HfNbTi2O8 (Pmmm)

The starting structure is that of TiO2 (P4_2/mnm), with 1/4 of the Ti replaced by Nb and 1/4 of the Ti replaced by Hf in one ordered arrangement.

Structure relaxed by PBE in the program Quantum ESPRESSO. Relaxed separately: the machine-learned potential MACE-MPA-0.

Computing times, on virtual CPUs of a shared server
Method | k-points | One run
PBE (Quantum ESPRESSO) | 10×5×5 | 4.2 min on 8 CPUs
r2SCAN (VASP) | 10×5×5 | not given
MACE-MPA-0 | n/a | 1.3 s on 1 CPU
One run is the wall time to compute the 12-atom cell from scratch, at fixed geometry with those k-points, plus any analysis of its bands, orbitals and charges, which differs between methods.

A machine-learned potential finds that this structure, once disturbed, distorts and gains at least 9 meV per atom. The density of states is a broadened average over interpolated bands, and can be 20% or more from the value at the Fermi level itself. The orbitals' densities at the program's own Fermi level add up to more than the PBE density of states. Two such values in three are over 10% too low, and some by half. PBE often misses the gap of magnetic compounds like this one. The spins were started parallel, and another order may lie lower.

Property | Method and value
Formation energy (eV/atom) | PBE gives −2.980, MACE-MPA-0 gives −3.142
Spin moment per atom (μB) | PBE gives 0.03
Volume per atom (Å³) | PBE gives 11.60, MACE-MPA-0 gives 11.68
Bulk modulus (GPa) | MACE-MPA-0 gives 203
Density of states within 0.4 eV of E_F (states/eV per atom) | PBE gives 0.33

It has no band gap in PBE, and the states at the Fermi level are mainly Ti d and Nb d.

At 0 K, MACE-MPA-0 finds it unstable, with imaginary vibration at the zone centre (down to 240i cm⁻¹).

data_HfNbTi2O8
_symmetry_space_group_name_H-M 'Pmmm'
_symmetry_Int_Tables_number 47
_cell_length_a 3.075
_cell_length_b 6.678
_cell_length_c 6.778
_cell_angle_alpha 90
_cell_angle_beta 90
_cell_angle_gamma 90
loop_
_atom_site_label
_atom_site_fract_x
_atom_site_fract_y
_atom_site_fract_z
O1 0.5 0.2964 0
O2 0 0.5 0.306
O3 0.5 0.1977 0.5
O4 0 0 0.195
Ti1 0.5 0 0
Ti2 0 0 0.5
Nb1 0.5 0.5 0.5
Hf1 0 0.5 0